Relaxed structures: La2C2N4O

In La2C2N4O, one La atom in 8 was replaced by Ca or Sr. All runs used one cell of 36 atoms, in which the atoms and the lattice relaxed.

La2C2N4O (started in C2/c), relaxed in N12 (VASP):
{"group": "P-1", "cell": {"a": 6.076, "b": 6.193, "c": 7.376, "alpha": 114.82, "beta": 103.15, "gamma": 90.02}, "sites": [["C", "2i", 0.1109, 0.8772, 0.3049], ["C", "2i", 0.3885, 0.5724, 0.6947], ["La", "2i", 0.0751, 0.3157, 0.201], ["La", "2i", 0.4249, 0.1141, 0.7989], ["N", "2i", 0.032, 0.2897, 0.8152], ["N", "2i", 0.2459, 0.6298, 0.5835], ["N", "2i", 0.2535, 0.0457, 0.4163], ["N", "2i", 0.4687, 0.4747, 0.1855], ["O", "2i", 0.2499, 0.9731, 0]]}

La2C2N4O (C2/c), relaxed in r2SCAN+SOC (our DFT code):
{"group": "C2/c", "cell": {"a": 13.538, "b": 6.261, "c": 6.108, "beta": 104.74}, "sites": [["C", "8f", 0.1526, 0.2737, 0.1116], ["La", "8f", 0.1006, 0.2145, 0.5754], ["N", "8f", 0.0922, 0.3823, 0.9704], ["N", "8f", 0.2084, 0.1583, 0.2524], ["O", "4e", 0, 0.0259, 0.25]]}

Ca substituting for La in La2C2N4O (C2/c), 1 in 8, relaxed in r2SCAN (our DFT code):
36
Lattice="6.7339 -3.1385 0.0266 5.1883 3.1025 5.9259 -1.5171 -6.2515 5.9178" pbc="T T T"
O 6.343 -3.324 1.534
N 2.448 -1.031 1.525
La 4.768 -1.809 2.528
N 4.665 0.711 3.141
N 4.657 -5.524 3.169
La 7.222 -4.467 3.417
C 1.119 -4.528 3.633
C 7.872 -1.423 3.626
N 2.791 -2.133 4.444
N 1.658 -5.246 4.461
O 5.596 -2.985 4.475
N 8.406 -2.137 4.472
C 3.306 -7.657 5.285
C 3.325 -1.409 5.276
La 3.948 -4.482 5.501
La 10.731 -1.317 5.517
N 6.488 -5.586 5.742
N 6.503 0.723 5.741
N 3.879 -6.986 6.137
N 3.916 -0.732 6.117
Ca -0.284 -4.904 6.371
La 6.447 -1.812 6.378
C 7.077 -4.908 6.579
C 7.098 1.387 6.597
N 1.981 -4.155 7.399
N 7.616 -4.178 7.41
O 4.813 -3.301 7.4
N 8.731 -1.032 7.408
C 2.531 -4.868 8.224
C 9.259 -1.75 8.247
La 3.197 -1.815 8.468
N 5.762 -7.006 8.702
N 5.721 -0.755 8.704
La 5.675 -4.463 9.342
O 4.052 -2.997 10.331
N 7.975 -5.274 10.363

Ca substituting for La in La2C2N4O (C2/c), 1 in 8, relaxed in PBEsol (our DFT code):
36
Lattice="6.6608 -3.1097 0.0452 5.1451 3.0669 5.897 -1.4801 -6.1855 5.8707" pbc="T T T"
O 6.28 -3.299 1.542
N 2.434 -1.017 1.543
La 4.723 -1.789 2.527
N 4.631 0.705 3.14
N 4.629 -5.467 3.167
La 7.152 -4.431 3.414
C 1.119 -4.49 3.611
C 7.796 -1.42 3.626
N 1.662 -5.208 4.445
N 2.767 -2.129 4.405
O 5.546 -2.952 4.46
N 8.333 -2.134 4.479
C 3.304 -1.405 5.244
C 3.286 -7.589 5.253
La 3.921 -4.442 5.474
La 10.627 -1.314 5.507
N 6.422 -5.524 5.708
N 6.437 0.717 5.707
N 3.861 -6.919 6.113
N 3.9 -0.729 6.093
Ca -0.265 -4.845 6.32
La 6.395 -1.791 6.347
C 7.017 -4.85 6.553
C 7.036 1.373 6.574
N 1.976 -4.099 7.335
N 7.561 -4.124 7.393
O 4.782 -3.273 7.359
N 8.652 -1.012 7.363
C 2.529 -4.811 8.169
C 9.184 -1.73 8.209
La 3.185 -1.794 8.413
N 5.717 -6.938 8.648
N 5.673 -0.752 8.647
La 5.641 -4.425 9.285
N 7.911 -5.241 10.292
O 4.038 -2.962 10.266

Ca substituting for La in La2C2N4O (C2/c), 1 in 8, relaxed in N12 (VASP):
36
Lattice="6.6587 -3.1133 0.0332 5.1326 3.0697 5.9069 -1.4897 -6.1917 5.8924" pbc="T T T"
O 6.273 -3.302 1.538
N 2.423 -1.073 1.538
La 4.719 -1.795 2.526
N 4.601 0.701 3.137
N 4.605 -5.472 3.168
La 7.143 -4.436 3.411
C 1.115 -4.483 3.615
C 7.789 -1.406 3.617
N 1.648 -5.183 4.445
N 2.767 -2.095 4.429
O 5.538 -2.956 4.465
N 8.315 -2.102 4.464
C 3.282 -7.573 5.276
C 3.292 -1.389 5.264
La 3.91 -4.446 5.485
La 10.619 -1.311 5.506
N 6.432 -5.525 5.718
N 6.438 0.718 5.708
N 3.839 -6.919 6.135
N 3.871 -0.725 6.106
Ca -0.278 -4.837 6.339
La 6.378 -1.794 6.352
C 7.007 -4.867 6.564
C 7.023 1.351 6.576
N 7.535 -4.162 7.403
N 1.967 -4.143 7.36
O 4.765 -3.276 7.369
N 8.642 -1.057 7.373
C 2.508 -4.836 8.191
C 9.163 -1.751 8.22
La 3.172 -1.796 8.432
N 5.715 -6.941 8.669
N 5.67 -0.757 8.667
La 5.621 -4.427 9.307
N 7.906 -5.199 10.327
O 4.013 -2.973 10.283

Ca substituting for La in La2C2N4O (C2/c), 1 in 8, relaxed in r2SCAN+SOC (our DFT code):
36
Lattice="6.7337 -3.1392 0.0241 5.1854 3.1022 5.9244 -1.5184 -6.251 5.9183" pbc="T T T"
O 6.342 -3.325 1.532
N 2.446 -1.032 1.524
La 4.766 -1.809 2.526
N 4.663 0.71 3.14
N 4.657 -5.525 3.167
La 7.22 -4.469 3.416
C 1.118 -4.528 3.632
C 7.871 -1.423 3.623
N 2.791 -2.133 4.443
N 1.657 -5.247 4.459
O 5.594 -2.986 4.474
N 8.404 -2.138 4.469
C 3.305 -7.656 5.285
C 3.323 -1.409 5.276
La 3.945 -4.482 5.499
La 10.729 -1.318 5.513
N 6.487 -5.588 5.738
N 6.501 0.722 5.737
N 3.875 -6.984 6.138
N 3.912 -0.731 6.117
Ca -0.285 -4.904 6.372
La 6.444 -1.812 6.376
C 7.074 -4.91 6.576
C 7.094 1.386 6.594
N 1.98 -4.154 7.399
N 7.612 -4.179 7.407
O 4.81 -3.3 7.398
N 8.728 -1.032 7.404
C 2.529 -4.868 8.224
C 9.256 -1.751 8.243
La 3.194 -1.814 8.466
N 5.76 -7.005 8.7
N 5.718 -0.754 8.702
La 5.672 -4.463 9.341
O 4.047 -2.998 10.33
N 7.973 -5.274 10.36

Ca substituting for La in La2C2N4O (C2/c), 1 in 8, relaxed in HSE06 (our DFT code):
36
Lattice="6.7088 -3.1435 0.0193 5.1608 3.1038 5.9397 -1.5138 -6.2525 5.9349" pbc="T T T"
O 6.317 -3.329 1.535
N 2.432 -1.087 1.543
La 4.751 -1.821 2.53
N 4.638 -5.533 3.181
N 4.635 0.699 3.156
La 7.188 -4.469 3.42
C 1.115 -4.517 3.632
C 7.835 -1.406 3.63
N 1.655 -5.226 4.458
O 5.572 -2.987 4.483
N 2.785 -2.11 4.457
N 8.366 -2.112 4.475
C 3.293 -7.641 5.3
C 3.312 -1.394 5.293
La 3.934 -4.478 5.508
La 10.691 -1.316 5.523
N 6.464 -5.585 5.741
N 6.476 0.717 5.738
N 3.891 -0.724 6.142
N 3.845 -6.975 6.163
Ca -0.293 -4.896 6.385
La 6.41 -1.817 6.391
C 7.041 -4.921 6.591
C 7.06 1.359 6.612
N 1.975 -4.186 7.416
N 7.572 -4.205 7.431
O 4.788 -3.299 7.413
N 8.696 -1.07 7.415
C 2.518 -4.89 8.247
C 9.221 -1.772 8.262
La 3.182 -1.818 8.487
N 5.735 -6.995 8.719
N 5.69 -0.749 8.716
La 5.643 -4.457 9.365
O 4.024 -3.003 10.348
N 7.948 -5.248 10.382

Sr substituting for La in La2C2N4O (C2/c), 1 in 8, relaxed in r2SCAN (our DFT code):
36
Lattice="6.7645 -3.1438 0.0142 5.2144 3.1369 5.9482 -1.5431 -6.2792 5.9343" pbc="T T T"
O 6.318 -3.368 1.534
N 2.442 -1.062 1.542
La 4.767 -1.823 2.525
N 7.287 -0.738 2.843
N 4.672 -5.541 3.172
N 4.685 0.686 3.159
La 7.231 -4.475 3.412
C 1.127 -4.551 3.609
C 7.891 -1.421 3.664
N 1.685 -5.277 4.417
O 5.599 -2.969 4.466
N 2.789 -2.136 4.461
N 8.434 -2.15 4.492
C 3.301 -7.676 5.296
C 3.327 -1.408 5.287
La 3.972 -4.473 5.503
La 10.765 -1.315 5.513
N 6.505 -5.487 5.744
N 6.523 0.749 5.763
N 3.864 -6.988 6.142
N 3.922 -0.727 6.123
Sr -0.252 -4.91 6.386
La 6.459 -1.799 6.384
C 7.109 -4.851 6.602
C 7.117 1.399 6.628
N 2.07 -4.119 7.447
O 4.855 -3.289 7.406
N 8.748 -1.039 7.427
N 7.656 -4.161 7.46
C 2.576 -4.877 8.264
C 9.289 -1.744 8.269
La 3.208 -1.806 8.481
N 5.733 -0.73 8.727
La 5.685 -4.478 9.358
O 4.03 -3.046 10.296
N 7.999 -5.273 10.405

Sr substituting for La in La2C2N4O (C2/c), 1 in 8, relaxed in PBEsol (our DFT code):
36
Lattice="6.6906 -3.1134 0.0313 5.1698 3.1007 5.9176 -1.5078 -6.2113 5.8867" pbc="T T T"
O 6.254 -3.339 1.54
N 2.425 -1.04 1.555
La 4.721 -1.801 2.522
N 7.2 -0.739 2.836
N 4.641 -5.481 3.17
N 4.651 0.681 3.158
La 7.16 -4.436 3.406
C 1.127 -4.511 3.584
C 7.812 -1.42 3.663
N 1.688 -5.237 4.4
O 5.549 -2.935 4.448
N 2.765 -2.131 4.419
N 8.359 -2.148 4.498
C 3.279 -7.605 5.261
C 3.305 -1.402 5.252
La 3.942 -4.431 5.474
La 10.658 -1.31 5.501
N 6.439 -5.428 5.709
N 6.455 0.742 5.726
N 3.843 -6.917 6.117
N 3.903 -0.723 6.097
Sr -0.234 -4.852 6.336
La 6.405 -1.777 6.351
C 7.048 -4.793 6.574
C 7.053 1.388 6.601
N 2.064 -4.06 7.381
N 7.598 -4.104 7.439
O 4.822 -3.26 7.365
N 8.667 -1.017 7.379
C 2.572 -4.817 8.207
C 9.21 -1.722 8.229
La 3.195 -1.783 8.427
N 5.683 -0.727 8.666
La 5.649 -4.439 9.299
O 4.015 -3.009 10.233
N 7.934 -5.238 10.33

Sr substituting for La in La2C2N4O (C2/c), 1 in 8, relaxed in N12 (VASP):
36
Lattice="6.6899 -3.1142 0.0208 5.162 3.1059 5.9306 -1.5199 -6.2193 5.9112" pbc="T T T"
O 6.244 -3.344 1.537
N 2.411 -1.088 1.545
La 4.717 -1.805 2.521
N 4.617 -5.486 3.174
N 4.623 0.675 3.162
La 7.153 -4.435 3.404
C 1.122 -4.5 3.595
C 7.805 -1.397 3.656
N 1.671 -5.204 4.41
N 2.767 -2.088 4.445
O 5.541 -2.934 4.453
N 8.34 -2.104 4.488
C 3.272 -7.589 5.288
C 3.295 -1.381 5.278
La 3.937 -4.431 5.486
La 10.652 -1.306 5.504
N 6.447 -5.425 5.713
N 6.46 0.742 5.732
N 3.819 -6.915 6.139
N 3.876 -0.718 6.12
Sr -0.243 -4.854 6.359
La 6.391 -1.78 6.364
C 7.038 -4.813 6.582
C 7.042 1.37 6.604
N 2.067 -4.1 7.415
O 4.813 -3.261 7.379
N 8.658 -1.063 7.397
N 7.575 -4.154 7.451
C 2.557 -4.842 8.238
C 9.193 -1.741 8.247
La 3.181 -1.79 8.452
N 5.692 -6.949 8.742
N 5.686 -0.728 8.693
La 5.633 -4.438 9.328
O 3.994 -3.024 10.251
N 7.93 -5.197 10.373

Sr substituting for La in La2C2N4O (C2/c), 1 in 8, relaxed in r2SCAN+SOC (our DFT code):
36
Lattice="6.7642 -3.144 0.0125 5.2126 3.1371 5.9477 -1.5442 -6.2789 5.9349" pbc="T T T"
O 6.317 -3.368 1.533
N 2.441 -1.063 1.542
La 4.766 -1.823 2.523
N 7.284 -0.737 2.842
N 4.67 -5.541 3.171
N 4.683 0.686 3.159
La 7.23 -4.475 3.411
C 1.126 -4.55 3.608
C 7.889 -1.42 3.662
N 1.684 -5.277 4.416
O 5.599 -2.969 4.464
N 2.789 -2.136 4.462
N 8.433 -2.149 4.49
C 3.299 -7.675 5.296
C 3.326 -1.407 5.287
La 3.971 -4.473 5.502
La 10.763 -1.315 5.511
N 6.504 -5.489 5.742
N 6.522 0.749 5.761
N 3.862 -6.987 6.142
N 3.92 -0.725 6.123
Sr -0.254 -4.91 6.386
La 6.458 -1.799 6.383
C 7.107 -4.852 6.601
C 7.115 1.399 6.627
N 2.071 -4.119 7.447
O 4.853 -3.288 7.405
N 8.746 -1.039 7.425
N 7.653 -4.162 7.459
C 2.574 -4.877 8.264
C 9.286 -1.745 8.267
La 3.206 -1.805 8.48
N 5.731 -0.729 8.726
La 5.683 -4.477 9.358
O 4.027 -3.046 10.296
N 7.997 -5.272 10.404

Sr substituting for La in La2C2N4O (C2/c), 1 in 8, relaxed in HSE06 (our DFT code):
36
Lattice="6.7364 -3.1441 0.0104 5.1903 3.1395 5.9644 -1.5403 -6.2805 5.9522" pbc="T T T"
O 6.287 -3.37 1.538
N 2.424 -1.104 1.555
La 4.749 -1.83 2.531
N 4.646 -5.547 3.188
N 4.656 0.678 3.179
La 7.194 -4.472 3.418
C 1.12 -4.535 3.612
C 7.853 -1.399 3.67
N 1.675 -5.248 4.425
O 5.577 -2.967 4.475
N 2.782 -2.109 4.477
N 8.395 -2.115 4.501
C 3.283 -7.656 5.315
C 3.314 -1.39 5.306
La 3.959 -4.466 5.516
La 10.725 -1.308 5.525
N 6.479 -5.489 5.746
N 6.5 0.746 5.766
N 3.899 -0.717 6.15
N 3.827 -6.975 6.172
Sr -0.257 -4.911 6.403
La 6.423 -1.801 6.399
C 7.072 -4.867 6.616
C 7.083 1.379 6.646
O 4.834 -3.285 7.423
N 8.71 -1.074 7.44
N 7.613 -4.195 7.483
N 2.073 -4.147 7.465
C 2.567 -4.896 8.29
C 9.248 -1.762 8.29
La 3.194 -1.812 8.501
N 5.707 -0.723 8.739
N 5.714 -7.007 8.793
La 5.655 -4.469 9.384
O 4.006 -3.05 10.318
N 7.969 -5.241 10.432
